Relaxed structures: CsVS3

Films of CsVS3 were cut with (100) or (110) faces. Each has the bulk's composition, and bare surfaces. Indices refer to the conventional cell of the ordered crystal (P-1). The in-plane lattice was held at the bulk's, and all atoms relaxed.

CsVS3 (P-1), spin-polarized, relaxed in r2SCAN (doubtful):
{"group": "P-1", "cell": {"a": 6.009, "b": 7.306, "c": 7.734, "alpha": 106.35, "beta": 102.26, "gamma": 110.64}, "sites": [["Cs", "2i", 0.2202, 0.3371, 0.1566], ["S", "2i", 0.176, 0.6371, 0.578], ["S", "2i", 0.2083, 0.2301, 0.6723], ["S", "2i", 0.3634, 0.9411, 0.2636], ["V", "2i", 0.2185, 0.9328, 0.5003]]}

The (100) surface of CsVS3 (P-1), 10.3 Å film, spin-polarized, relaxed in PBEsol:
20
Lattice="7.0659 -0.0008 0 -2.3301 7.4112 0 0 0 21.8839" pbc="T T F"
S -0.072 3.01 6.501
Cs 3.471 2.459 6.904
S 1.324 6.228 7.275
S 4.714 5.554 7.464
V -0.263 4.797 7.595
Cs 0.303 0.961 9.287
S 3.687 5.177 9.373
V 1.597 5.892 9.565
S -0.095 4.358 9.695
S 3.664 0.588 10.089
S 2.029 5.149 11.795
S 5.789 1.379 12.189
V 1.767 7.256 12.319
S 2.007 0.56 12.511
Cs 5.391 4.776 12.597
V 5.957 0.941 14.289
S 0.98 0.183 14.42
S 2.04 6.92 14.609
Cs 2.222 3.278 14.98
S 5.766 2.727 15.383

The (100) surface of CsVS3 (P-1), 10.3 Å film, spin-polarized, relaxed in r2SCAN (doubtful):
20
Lattice="7.305 0.1021 0 -2.3011 7.386 0 0 0 21.8839" pbc="T T F"
S -0.154 2.935 6.466
Cs 3.532 2.492 6.832
S 1.295 6.182 7.152
S 4.878 5.643 7.398
V -0.291 4.738 7.541
S 3.909 5.209 9.244
Cs 0.355 0.921 9.347
V 1.728 5.913 9.471
S 0.019 4.37 9.663
S 3.787 0.621 10.1
S 2.183 5.206 11.784
S 5.95 1.456 12.221
V 1.941 7.3 12.413
Cs 5.615 4.906 12.537
S 2.061 0.618 12.64
V 6.261 1.089 14.343
S 1.092 0.184 14.486
S 2.374 7.031 14.731
Cs 2.438 3.335 15.052
S 6.124 2.892 15.418

The (110) surface of CsVS3 (P-1), 9.9 Å film, spin-polarized, relaxed in PBEsol:
30
Lattice="10.5103 -0.0013 0 -0.6387 7.7426 0 0 0 22.5842" pbc="T T F"
Cs 8.982 6.727 6.618
S 2.012 2.987 7.063
S 3.88 6.041 7.226
S 6.812 4.35 7.279
V 2.761 4.528 8.253
V 5.617 5.347 8.67
S 6.142 7.532 8.733
S 0.888 5.292 9.202
Cs 9.061 2.839 9.254
Cs 3.291 0.67 9.455
S 4.124 3.884 9.756
S 9.261 7.379 9.768
V 7.299 6.891 10.645
S 6.686 4.806 10.69
S 6.398 0.711 11.312
S 1.029 5.805 11.273
S 0.741 1.71 11.894
V -0.511 7.368 11.939
S 3.303 2.632 12.828
S 8.038 6.878 12.816
Cs 4.136 5.846 13.129
Cs 8.876 3.676 13.33
S 6.539 1.225 13.382
V 1.81 1.17 13.914
S 0.647 6.727 13.851
V 4.666 1.988 14.331
S 0.615 2.166 15.305
S 3.547 0.475 15.358
S 5.415 3.53 15.521
Cs 8.317 7.53 15.966
